Computed properties of Be4Zn2Se5Te (P3m1)

Be4Zn2Se5Te was built from Cd4Zn2Se5Te (P3m1; itself made from CdSe by substitution) by replacing Cd by Hg, then replacing Hg by Be.

How was it computed?
The geometry is from r2SCAN (VASP, 450 eV cutoff) under symmetry constraints. Single-point runs followed with the hybrid HSE06 (VASP). Values from PBEsol (VASP) follow a separate relaxation.

Computing times, on virtual CPUs of a shared Intel Xeon server
Method | k-points | One run
r2SCAN (VASP) | 8×8×2 | not given
r2SCAN (GPAW) | 8×8×2 | 3.6 min on 4 CPUs
PBEsol (VASP) | 8×8×2 | not given
HSE06 (VASP) | 5×5×1 | not given
One run is the wall time to compute the 12-atom cell from scratch, at fixed geometry with those k-points, plus any analysis of its bands, orbitals and charges, which differs between methods.

Spin-orbit coupling is left out of the properties listed below, though the crystal holds Te.

Where are the atoms?
The crystal is trigonal (P3m1). Its primitive cell in POSCAR format:
Be4Zn2Se5Te
1.0
3.8228 0 0
-1.9114 3.3107 0
0 0 18.9459
Zn Se Be Te
2 5 4 1
Direct
0.6667 0.3333 0.489
0.3333 0.6667 0.6675
0.6667 0.3333 0.2839
0.3333 0.6667 0.1278
0.6667 0.3333 0.6172
0.3333 0.6667 0.4391
0.6667 0.3333 0.9717
0.6667 0.3333 0.1656
0.3333 0.6667 0.3213
0.6667 0.3333 0.8537
0.3333 0.6667 0.0094
0.3333 0.6667 0.8055

What is known of its stability?
At 0 K, the machine-learned potential PET-OMat-S finds no imaginary vibration in a supercell of 48 atoms.

What does the calculation predict?
Property | r2SCAN | HSE06 | PBEsol
Band gap (eV) | 2.41 | 2.86 | 1.89
Formation energy (eV/atom) | −0.787 | n/a | −0.640
Volume per atom (Å³) | 19.98 | n/a | 19.61
Harmonic-mean electron mass (m_e) | 0.239 | n/a | 0.204
Harmonic-mean hole mass (m_e) | 0.38 | n/a | 0.37

In r2SCAN the gap is direct; the valence edge is mainly Te p; the conduction edge is mainly Se s and Zn s.